Crystal record: Co3Bi4O6F6 (P1)

The starting structure is that of Zn3Sb4O6F6 (I-43m), with Zn replaced by Co, and Sb replaced by Bi.

VASP relaxed the atoms and the lattice in PBE+U, with PBE PAW potentials (O, F, Co, Bi), a 520 eV cutoff, Gaussian smearing of 0.05 eV, U = 3.32 eV on Co d and 4×4×4 k-points along the computed cell's own vectors. r2SCAN was run once at that geometry, with no U, from the same starting spins. The spins are collinear and spin–orbit coupling is left out, so no moment has an orbital part. An atom's moment is the part within a sphere round it, so the atoms' moments needn't add up to the cell's. In a test, such moments on V to Ni lay typically 0.2 to 0.4 μB from measured ordered moments. In a test, a search of spin orders like the one below ended with antiparallel spins for three in four known antiferromagnets, and with parallel ones for seven in eight ferromagnets.

Computing times, on virtual CPUs of a shared Intel Xeon server
Method | k-points | Work | Runs | Total CPU time
PBE+U (VASP) | 4×4×4 | 1 cell of 19 atoms, relaxed | 34 | 43 h
r2SCAN (VASP) | 4×4×4 | 1 cell of 19 atoms, fixed geometry | 1 | 16 h
A total includes any relaxation, mostly from another method's geometry, and further runs for band edges, spin states, other properties or references, whose cells and meshes can differ.

The relaxed crystal lies within 0.1 Å of the higher symmetry R3. In a test of crystals so near a higher symmetry, about one in twenty had stopped over 1 meV per atom short of its minimum. The PBE+U formation energy is against the pure elements, each relaxed by the same method but with no U on Co. It includes the fitted corrections of Wang et al. (2021) that the Materials Project uses: −0.687 eV for each O, −0.462 eV for each F and −1.638 eV for each Co. In a test on known compounds, such values lay typically 0.05 eV per atom from measured enthalpies, and over 0.18 in one case of ten. It doesn't show whether the crystal is stable against other compounds.

The crystal is triclinic, P1 (No. 1), with a = 7.165 Å, b = 7.168 Å, c = 7.169 Å, α = 109.1°, β = 109.1°, γ = 109.0°. These and the sites are of the conventional cell, and the computed one has 19 atoms.

Element | Site | Position | Spin moment in PBE+U (μB) | Spin moment in r2SCAN (μB)
O | 1a | 0.9983, 0.2425, 0.2817 | 0.02 | 0.03
O | 1a | 0.2838, 0.0002, 0.2409 | 0.02 | 0.03
O | 1a | 0.9922, 0.7690, 0.6940 | 0.03 | 0.04
O | 1a | 0.6945, 0.9920, 0.7663 | 0.03 | 0.04
O | 1a | 0.7685, 0.6957, 0.9910 | −0.02 | −0.04
O | 1a | 0.2415, 0.2842, 0.9962 | −0.02 | −0.02
F | 1a | 0.7948, 0.3058, 0.6005 | 0.05 | 0.06
F | 1a | 0.2111, 0.7040, 0.4144 | 0.04 | 0.05
F | 1a | 0.5984, 0.7938, 0.3019 | 0.00 | 0.00
F | 1a | 0.4184, 0.2142, 0.7023 | 0.00 | 0.00
F | 1a | 0.7029, 0.4184, 0.2132 | 0.00 | 0.00
F | 1a | 0.3050, 0.5998, 0.7903 | 0.00 | 0.00
Co | 1a | 0.0027, 0.4966, 0.5114 | 2.76 | 2.72
Co | 1a | 0.5134, 0.0039, 0.4944 | 2.76 | 2.72
Co | 1a | 0.4960, 0.5138, 0.0013 | −2.74 | −2.70
Bi | 1a | 0.0195, 0.9691, 0.3329 | 0.01 | 0.01
Bi | 1a | 0.3342, 0.0204, 0.9669 | 0.00 | 0.00
Bi | 1a | 0.6590, 0.6592, 0.6578 | 0.00 | 0.00
Bi | 1a | 0.9675, 0.3345, 0.0173 | 0.00 | 0.00

Net spin moment of the 19-atom cell: PBE+U gives 3.00 μB, r2SCAN gives 3.00 μB
Formation energy: PBE+U gives −2.026 eV/atom
Volume: PBE+U gives 15.15 Å³ per atom

In PBE+U the state given has antiparallel spins that don't cancel, and a gap at the computed k-points. Its spins started with sizes of 4 μB on Co. The crystal was first relaxed from a start with parallel spins, and one other pattern of signs was then tried at that geometry. That lay 478 meV per atom of Co below the first state, so it was relaxed in its turn and was taken further. The first had parallel spins, with a net moment of 9.00 μB for this cell. An order that wasn't tried may lie lower. While the symmetry was kept, the lowest of these states had partly filled d levels and no gap. So it was relaxed again with no symmetry, which lets the d orbitals fill otherwise. That lowered it by 80 meV per atom, and gave the structure and values here. The orders weren't compared again. Any distortions of under 0.02 Å were then averaged out. The crystal started in the space group I-43m and ended in P1. That change may belong to this one state at 0 K, and need not be seen in a sample.